Relaxed structures: InBP2

In InBP2, one B atom in 8 was replaced by Al, Zn or Ge. All runs used one cell of 32 atoms, in which the atoms and the lattice relaxed.

Al substituting for B in InBP2 (P-4m2), 1 in 8, relaxed in PBE (VASP):
{"group": "I-42m", "cell": {"a": 10.339, "c": 11.183}, "sites": [["Al", "2a", 0, 0, 0], ["B", "2b", 0, 0, 0.5], ["B", "4c", 0, 0.5, 0], ["B", "8i", 0.2398, 0.2398, 0.4964], ["In", "16j", 0.0015, 0.2548, 0.2507], ["P", "8i", 0.1194, 0.1194, 0.4037], ["P", "8i", 0.145, 0.145, 0.8959], ["P", "16j", 0.1232, 0.3743, 0.5921]]}

Zn substituting for B in InBP2 (P-4m2), 1 in 8, relaxed in PBE (VASP):
{"group": "I-42m", "cell": {"a": 10.298, "c": 11.234}, "sites": [["B", "2b", 0, 0, 0.5], ["B", "4c", 0, 0.5, 0], ["B", "8i", 0.239, 0.239, 0.4942], ["In", "16j", 0.0004, 0.2545, 0.7508], ["P", "8i", 0.1184, 0.1184, 0.403], ["P", "8i", 0.146, 0.146, 0.8977], ["P", "16j", 0.1227, 0.3741, 0.5912], ["Zn", "2a", 0, 0, 0]]}

Ge substituting for B in InBP2 (P-4m2), 1 in 8, relaxed in PBE (VASP):
{"group": "I-42m", "cell": {"a": 10.394, "c": 11.157}, "sites": [["B", "2b", 0, 0, 0.5], ["B", "4c", 0, 0.5, 0], ["B", "8i", 0.2379, 0.2379, 0.4962], ["Ge", "2a", 0, 0, 0], ["In", "16j", 0.0026, 0.2556, 0.2509], ["P", "8i", 0.1183, 0.1183, 0.4035], ["P", "8i", 0.1497, 0.1497, 0.8932], ["P", "16j", 0.123, 0.3742, 0.5917]]}
